Hexagonal AlTaSe4 from first principles

AlTaSe4 was built from AlTaS4 (P-6m2; itself made from NbSe2 by substitution) by replacing S by Se.

GPAW relaxed the cell in PBE+D3(BJ), with GPAW's PBE PAW data sets, plane waves to 800 eV, Gaussian smearing of 0.1 eV, D3(BJ) dispersion.

Computing times, on virtual CPUs of a shared server
Method | k-points | One run
PBE+D3(BJ) (GPAW) | 11×11×2 | 3.5 min on 8 CPUs
One run is the wall time to compute the 12-atom cell from scratch, at fixed geometry with those k-points, plus any analysis of its bands, orbitals and charges, which differs between methods.

A machine-learned potential finds that this structure, once disturbed, distorts and gains at least 104 meV per atom. The density of states is a broadened average over interpolated bands, and can be 20% or more from the value at the Fermi level itself. The orbitals' densities at the program's own Fermi level add up to more than the PBE+D3(BJ) density of states. Two such values in three are over 10% too low, and some by half.

The crystal is hexagonal (P-6m2). Its primitive cell in POSCAR format:
AlTaSe4
1.0
3.4668 0 0
-1.7334 3.0023 0
0 0 24.0544
Al Se Ta
2 8 2
Direct
0 0 0
0.3333 0.6667 0.5
0.3333 0.6667 0.9353
0.6667 0.3333 0.6859
0.6667 0.3333 0.3141
0.3333 0.6667 0.0647
0.6667 0.3333 0.8246
0.6667 0.3333 0.1754
0 0 0.4339
0 0 0.5661
0 0 0.2445
0 0 0.7555

Property | PBE+D3(BJ)
Formation energy (eV/atom) | −0.581
Volume per atom (Å³) | 20.86
Density of states within 0.4 eV of E_F (states/eV per atom) | 0.69

It has no band gap in PBE+D3(BJ), and the states at the Fermi level are mainly Se p and Ta d.